Hg5ZnS5Te (Cm)

Hg5ZnS5Te was modelled from Pb5ZnS5Te (Cm; itself made from PbS by substitution) by replacing Pb by Hg.

Our DFT code relaxed the cell in r2SCAN, with our DFT code's soft PAW datasets, plane waves to 500 eV, Gaussian smearing of 0.02 eV. A copy was also relaxed with the hybrid HSE06 (our DFT code) and PBEsol (our DFT code).

Computing times, on virtual CPUs of a shared Intel Xeon server
Method | k-points | One run
r2SCAN (our DFT code) | 6×4×6 | 2.5 min on 8 CPUs
PBEsol (our DFT code) | 6×4×6 | 3.1 min on 4 CPUs
MS1 (VASP) | 6×4×6 | not given
r2SCAN0 (our DFT code) | 4×3×4 | 3.3 min on 16 CPUs
HSE06 (our DFT code) | 4×3×4 | 3.1 min on 8 CPUs
One run is the wall time to compute the 12-atom cell from scratch, at fixed geometry with those k-points, plus any analysis of its bands, orbitals and charges, which differs between methods. Semilocal runs correct the energies, forces and stresses of r2SCAN0 (our DFT code) and HSE06 (our DFT code) for a coarse k-mesh, and a single run's time leaves them out.

An atom moved by 1.3 Å as the cell relaxed, so its bonds may not be those that it was built with. The cell's proportions changed by 42% as it relaxed. A machine-learned potential finds that this structure, once disturbed, distorts and gains at least 23 meV per atom. Spin-orbit coupling is left out of the properties listed below, though the crystal holds Hg and Te. The formation energy's elemental references include the S8 molecule. The HSE06 k-mesh is coarse, which can put its gap about 0.1 eV off.

The crystal is monoclinic (Cm). Its primitive cell in extended XYZ format, in Å:
12
Lattice="0 4.0388 0 -1.9442 0 7.4748 10.4197 -2.0194 1.011" pbc="T T T"
S 7.922 2.019 2.698
S 4.229 0 3.258
S 1.496 2.019 1.313
S 2.749 2.019 7.327
S -0.189 0 4.774
Zn 3.943 2.019 2.022
Te 6.944 0 6.895
Hg -0.207 0 7.184
Hg 4.275 0 7.229
Hg 9.437 0 2.763
Hg 7.239 2.019 5.027
Hg 2.043 0 4.161

At 0 K, r2SCAN finds it unstable, with imaginary vibration at the zone centre (down to 68i cm⁻¹).

Method | Band gap (eV) | Formation energy (eV/atom) | Volume per atom (Å³) | Harmonic-mean electron mass (m_e)
r2SCAN | 0.15 | −0.256 | 26.87 | n/a
HSE06 | 0.68 | −0.272 | 29.78 | 0.195
PBEsol | 0.00 | −0.179 | 25.81 | n/a

The r2SCAN gap is so narrow that the bands may be crossed or inverted. r2SCAN0 typically makes a semiconductor's gap 0.7 eV too wide. The hybrid r2SCAN0 in our DFT code disagrees on the band gap, giving 1.40 eV.